Relaxed structures: Ga3AlAs2Sb2

In Ga3AlAs2Sb2, every As atom was replaced by N or P. Each began in the structure of Ga3AlAs2Sb2, and the atoms and the lattice relaxed within its symmetry.

Ga3AlAs2Sb2 (P3m1), relaxed in r2SCAN+SOC (our DFT code):
{"group": "P3m1", "cell": {"a": 4.164, "c": 13.731}, "sites": [["Al", "1a", 0, 0, 0.2494], ["As", "1a", 0, 0, 0.4299], ["As", "1c", "2/3", "1/3", 0.1944], ["Ga", "1a", 0, 0, 0.7509], ["Ga", "1c", "2/3", "1/3", 0.0147], ["Ga", "1c", "2/3", "1/3", 0.4866], ["Sb", "1a", 0, 0, 0.9435], ["Sb", "1c", "2/3", "1/3", 0.6804]]}

Ga3AlAs2Sb2 (P3m1), relaxed in HSE06 (our DFT code):
{"group": "P3m1", "cell": {"a": 4.171, "c": 13.736}, "sites": [["Al", "1a", 0, 0, 0.2494], ["As", "1a", 0, 0, 0.4299], ["As", "1c", "2/3", "1/3", 0.1946], ["Ga", "1a", 0, 0, 0.7508], ["Ga", "1c", "2/3", "1/3", 0.0145], ["Ga", "1c", "2/3", "1/3", 0.4866], ["Sb", "1a", 0, 0, 0.9436], ["Sb", "1c", "2/3", "1/3", 0.6805]]}

Ga3AlN2Sb2 (P3m1), unstable to distortion according to a learned potential, relaxed in PBEsol (our DFT code) (doubtful: it relaxed to a cell whose proportions differ from the given one's by over 8%):
{"group": "P3m1", "cell": {"a": 3.154, "c": 16.039}, "sites": [["Al", "1a", 0, 0, 0.2681], ["Ga", "1a", 0, 0, 0.7743], ["Ga", "1c", "2/3", "1/3", 0.1071], ["Ga", "1c", "2/3", "1/3", 0.4287], ["N", "1a", 0, 0, 0.3864], ["N", "1c", "2/3", "1/3", 0.2329], ["Sb", "1a", 0, 0, 0.9544], ["Sb", "1c", "2/3", "1/3", 0.5979]]}

Ga3AlN2Sb2 (P3m1), unstable to distortion according to a learned potential, relaxed in HSE06 (our DFT code):
{"group": "P3m1", "cell": {"a": 3.135, "c": 16.801}, "sites": [["Al", "1a", 0, 0, 0.2714], ["Ga", "1a", 0, 0, 0.78], ["Ga", "1c", "2/3", "1/3", 0.1172], ["Ga", "1c", "2/3", "1/3", 0.4244], ["N", "1a", 0, 0, 0.3838], ["N", "1c", "2/3", "1/3", 0.237], ["Sb", "1a", 0, 0, 0.9501], ["Sb", "1c", "2/3", "1/3", 0.586]]}

Ga3AlN2Sb2 (P3m1), unstable to distortion according to a learned potential, relaxed in LDA (CP2K):
{"group": "P3m1", "cell": {"a": 3.114, "c": 16.52}, "sites": [["Al", "1a", 0, 0, 0.2713], ["Ga", "1a", 0, 0, 0.7766], ["Ga", "1c", "2/3", "1/3", 0.1154], ["Ga", "1c", "2/3", "1/3", 0.4268], ["N", "1a", 0, 0, 0.3852], ["N", "1c", "2/3", "1/3", 0.2371], ["Sb", "1a", 0, 0, 0.9481], ["Sb", "1c", "2/3", "1/3", 0.5893]]}

Ga3AlP2Sb2 (P3m1), relaxed in r2SCAN (our DFT code):
{"group": "P3m1", "cell": {"a": 4.089, "c": 13.5}, "sites": [["Al", "1a", 0, 0, 0.2497], ["Ga", "1a", 0, 0, 0.7512], ["Ga", "1c", "2/3", "1/3", 0.0219], ["Ga", "1c", "2/3", "1/3", 0.4798], ["P", "1a", 0, 0, 0.4266], ["P", "1c", "2/3", "1/3", 0.1977], ["Sb", "1a", 0, 0, 0.9462], ["Sb", "1c", "2/3", "1/3", 0.6767]]}

Ga3AlP2Sb2 (P3m1), relaxed in r2SCAN+SOC (our DFT code):
{"group": "P3m1", "cell": {"a": 4.088, "c": 13.499}, "sites": [["Al", "1a", 0, 0, 0.2498], ["Ga", "1a", 0, 0, 0.7512], ["Ga", "1c", "2/3", "1/3", 0.022], ["Ga", "1c", "2/3", "1/3", 0.4796], ["P", "1a", 0, 0, 0.4267], ["P", "1c", "2/3", "1/3", 0.1977], ["Sb", "1a", 0, 0, 0.9462], ["Sb", "1c", "2/3", "1/3", 0.6766]]}

Ga3AlP2Sb2 (P3m1), relaxed in HSE06 (our DFT code):
{"group": "P3m1", "cell": {"a": 4.093, "c": 13.501}, "sites": [["Al", "1a", 0, 0, 0.2496], ["Ga", "1a", 0, 0, 0.7511], ["Ga", "1c", "2/3", "1/3", 0.0219], ["Ga", "1c", "2/3", "1/3", 0.4796], ["P", "1a", 0, 0, 0.4265], ["P", "1c", "2/3", "1/3", 0.1981], ["Sb", "1a", 0, 0, 0.9464], ["Sb", "1c", "2/3", "1/3", 0.6766]]}

Ga3AlP2Sb2 (P3m1), held on the lattice of Ga3AlAs2Sb2, relaxed in r2SCAN (our DFT code):
{"group": "P3m1", "cell": {"a": 4.166, "c": 13.726}, "sites": [["Al", "1a", 0, 0, 0.2498], ["Ga", "1a", 0, 0, 0.7509], ["Ga", "1c", "2/3", "1/3", 0.0215], ["Ga", "1c", "2/3", "1/3", 0.48], ["P", "1a", 0, 0, 0.4261], ["P", "1c", "2/3", "1/3", 0.1972], ["Sb", "1a", 0, 0, 0.9468], ["Sb", "1c", "2/3", "1/3", 0.6775]]}

Ga3AlP2Sb2 (P3m1), held on the lattice of Ga3AlAs2Sb2, relaxed in PBEsol (our DFT code):
{"group": "P3m1", "cell": {"a": 4.157, "c": 13.677}, "sites": [["Al", "1a", 0, 0, 0.2496], ["Ga", "1a", 0, 0, 0.7509], ["Ga", "1c", "2/3", "1/3", 0.0219], ["Ga", "1c", "2/3", "1/3", 0.4792], ["P", "1a", 0, 0, 0.4265], ["P", "1c", "2/3", "1/3", 0.1977], ["Sb", "1a", 0, 0, 0.9469], ["Sb", "1c", "2/3", "1/3", 0.6771]]}

Ga3AlP2Sb2 (P3m1), held on the lattice of Ga3AlAs2Sb2, relaxed in HSE06 (our DFT code):
{"group": "P3m1", "cell": {"a": 4.171, "c": 13.731}, "sites": [["Al", "1a", 0, 0, 0.2498], ["Ga", "1a", 0, 0, 0.7509], ["Ga", "1c", "2/3", "1/3", 0.0215], ["Ga", "1c", "2/3", "1/3", 0.4798], ["P", "1a", 0, 0, 0.426], ["P", "1c", "2/3", "1/3", 0.1975], ["Sb", "1a", 0, 0, 0.9469], ["Sb", "1c", "2/3", "1/3", 0.6774]]}

Ga3AlP2Sb2 (P3m1), held on the lattice of Ga3AlAs2Sb2, relaxed in LDA (CP2K):
{"group": "P3m1", "cell": {"a": 4.125, "c": 13.574}, "sites": [["Al", "1a", 0, 0, 0.2498], ["Ga", "1a", 0, 0, 0.7509], ["Ga", "1c", "2/3", "1/3", 0.0212], ["Ga", "1c", "2/3", "1/3", 0.4798], ["P", "1a", 0, 0, 0.4266], ["P", "1c", "2/3", "1/3", 0.1973], ["Sb", "1a", 0, 0, 0.9467], ["Sb", "1c", "2/3", "1/3", 0.6774]]}
